Zn2Hg3Se2Te3 (Cm)

This crystal was built from Zn5Se2Te3 (Imm2; itself made from ZnTe by substitution) by replacing 60% of the Zn by Hg in an ordered pattern.

We optimised the atoms and lattice with plane-wave r2SCAN in VASP, keeping the symmetry. We then ran the hybrid HSE06 (VASP) on the result. For comparison we relaxed it with PBEsol (GPAW) and the machine-learned potential MACE-MPA-0.

Computing times, on virtual CPUs of a shared AMD EPYC server
Method | k-points | One run
r2SCAN (VASP) | 6×6×6 | not given
r2SCAN (GPAW) | 6×6×6 | 19 min on 8 CPUs
PBEsol (GPAW) | 6×6×6 | 5.9 min on 8 CPUs
LMBJ (VASP) | 6×6×6 | not given
HSE06 (VASP) | 3×3×3 | not given
M06-SX (VASP) | 3×3×3 | not given
MACE-MPA-0 | n/a | under 1 s on 1 CPU
One run is the wall time to compute the 10-atom cell from scratch, at fixed geometry with those k-points, plus any analysis of its bands, orbitals and charges, which differs between methods.

Spin-orbit coupling is left out of the properties listed below, though the crystal holds Hg and Te.

The crystal is monoclinic, Cm (No. 8), with a = 22.851 Å, b = 4.380 Å, c = 6.231 Å, β = 105.7°. Its sites are Hg 2a (0.8964, 0, 0.414), 2a (0.4988, 0, 0.020), 2a (0.7046, 0, 0.187); Zn 2a (0.1095, 0, 0.620), 2a (0.2912, 0, 0.767); Se 2a (0.2031, 0, 0.927), 2a (0.7963, 0, 0.569); Te 2a (0.0074, 0, 0.745), 2a (0.3873, 0, 0.122), 2a (0.6054, 0, 0.378).

Property | Method and value
Band gap (eV) | r2SCAN gives 0.00, HSE06 gives 0.35, PBEsol gives 0.00
Formation energy (eV/atom) | r2SCAN gives −0.381, PBEsol gives −0.304, MACE-MPA-0 gives −0.333
Volume per atom (Å³) | r2SCAN gives 30.02, PBEsol gives 29.24, MACE-MPA-0 gives 31.45
Bulk modulus (GPa) | MACE-MPA-0 gives 39

It has no band gap in r2SCAN.

At 0 K, MACE-MPA-0 finds no imaginary vibration in a supercell of 80 atoms. Its r2SCAN energy of mixing from Zn5Se2Te3 and Hg5Se2Te3 in the Imm2 structure is +7 meV/atom.